TiHfGa2 (Pmmm)

This crystal was modelled from TiTaGa2 (Pmmm; itself made from TiAl by substitution) by replacing Ta by Hf.

How was it computed?
Structure relaxed by LDA in the program GPAW. Also run on that structure: r2SCAN (VASP). Relaxed separately: the machine-learned potential MACE-MPA-0.

Computing times, on virtual CPUs of a shared server
Method | k-points | One run
LDA (GPAW) | 12×9×6 | 80 s on 2 CPUs
r2SCAN (VASP) | 12×9×6 | not given
MACE-MPA-0 | n/a | under 1 s on 1 CPU
One run is the wall time to compute the 4-atom cell from scratch, at fixed geometry with those k-points, plus any analysis of its bands, orbitals and charges, which differs between methods.

The density of states is a broadened average over interpolated bands, and can be 20% or more from the value at the Fermi level itself. The Fermi velocity is from interpolated bands, which at times puts it 10 to 20% too low.

What does the calculation predict?
Property | LDA | MACE-MPA-0 | r2SCAN
Formation energy (eV/atom) | −0.491 | −0.434 | n/a
Volume per atom (Å³) | 16.02 | 16.91 | n/a
Bulk modulus (GPa) | n/a | 114 | n/a
Density of states at E_F (states/eV per atom) | 0.66 | n/a | 0.57
Mean Fermi velocity (10⁵ m/s) | 4.2 | n/a | 4.8

It has no band gap in LDA, and the states at the Fermi level are mainly Ti d and Hf d.

What is known of its stability?
At 0 K, MACE-MPA-0 finds no imaginary vibration in a supercell of 64 atoms.

Where are the atoms?
The crystal is orthorhombic (Pmmm). Its primitive cell in extended XYZ format, in Å:
4
Lattice="2.864 0 0 0 3.8948 0 0 0 5.7432" pbc="T T T"
Ti 1.432 1.947 2.872
Ga 0 0 4.212
Ga 0 0 1.531
Hf 1.432 1.947 0